Computed properties of HfZr5N6 (P-6m2)

The starting structure is that of ZrN (P-3m1), with 1/6 of the Zr replaced by Hf in one ordered arrangement.

Method
PBE: plane-wave DFT (VASP), gave the structure
PET-OMat-S: machine-learned potential, relaxed for itself

Computing times, on virtual CPUs of a shared server
Method | k-points | One run
PBE (VASP) | 11×11×2 | 2.7 min on 2 CPUs
PET-OMat-S | n/a | under 1 s on 1 CPU
One run is the wall time to compute the 12-atom cell from scratch, at fixed geometry with those k-points, plus any analysis of its bands, orbitals and charges, which differs between methods.

The density of states is a broadened average over interpolated bands, and can be 20% or more from the value at the Fermi level itself.

Structure
The crystal is hexagonal (P-6m2). Its primitive cell in extended XYZ format, in Å:
12
Lattice="0 -2.7585 1.5926 0 2.7585 1.5926 -16.471 0 0" pbc="T T T"
N -0.013 -0.92 1.593
N -2.776 -0.92 1.593
N -5.459 -0.92 1.593
N -8.222 -0.92 1.593
N -10.977 -0.92 1.593
N -13.73 -0.92 1.593
Zr -1.384 0.92 1.593
Zr -9.603 0 0
Zr -6.852 0.92 1.593
Zr -15.104 0 0
Zr -12.353 0.92 1.593
Hf -4.118 0 0

Properties
Formation energy (eV/atom): PBE gives −1.718, PET-OMat-S gives −1.769
Volume per atom (Å³): PBE gives 12.06, PET-OMat-S gives 12.08
Bulk modulus (GPa): PET-OMat-S gives 233
Density of states within 0.4 eV of E_F (states/eV per atom): PBE gives 0.27

It has no band gap in PBE, and the states at the Fermi level are mainly Zr d.

Stability
At 0 K, PET-OMat-S finds no imaginary vibration in a supercell of 48 atoms.